Relaxed structures: CsS3Cl

In CsS3Cl, every Cl atom was replaced by F, Br or I. Each began in the structure of CsS3Cl, and the atoms and the lattice relaxed within its symmetry.

CsS3Cl (R3m), unstable to distortion according to a learned potential, relaxed in PBEsol (Quantum ESPRESSO) (doubtful):
{"group": "R3m", "cell": {"a": 6.93, "c": 14.16}, "sites": [["Cl", "3a", 0, 0, 0.5614], ["Cs", "3a", 0, 0, 0.9711], ["S", "9b", 0.1025, 0.2051, 0.1972]]}

CsS3F (R3m), unstable to distortion according to a learned potential, relaxed in LAK (VASP):
{"group": "R3m", "cell": {"a": 6.309, "c": 15.534}, "sites": [["Cs", "3a", 0, 0, 0.0179], ["F", "3a", 0, 0, 0.4481], ["S", "9b", 0.2219, 0.4437, 0.47]]}

CsS3Br (R3m), unstable to distortion according to a learned potential, relaxed in PBEsol (Quantum ESPRESSO):
{"group": "R3m", "cell": {"a": 7.334, "c": 10.492}, "sites": [["Br", "3a", 0, 0, 0.5726], ["Cs", "3a", 0, 0, 0.9038], ["S", "9b", 0.0965, 0.1929, 0.2159]]}

CsS3I (R3m), unstable to distortion according to a learned potential, relaxed in PBEsol (Quantum ESPRESSO) (doubtful):
{"group": "R3m", "cell": {"a": 7.589, "c": 10.934}, "sites": [["Cs", "3a", 0, 0, 0.9155], ["I", "3a", 0, 0, 0.5724], ["S", "9b", 0.0935, 0.187, 0.212]]}

CsS3Br (R3m), held on the lattice of CsS3Cl, relaxed in PBEsol (Quantum ESPRESSO) (doubtful):
{"group": "R3m", "cell": {"a": 6.931, "c": 14.175}, "sites": [["Br", "3a", 0, 0, 0.5835], ["Cs", "3a", 0, 0, 0.9651], ["S", "9b", 0.1025, 0.205, 0.1918]]}
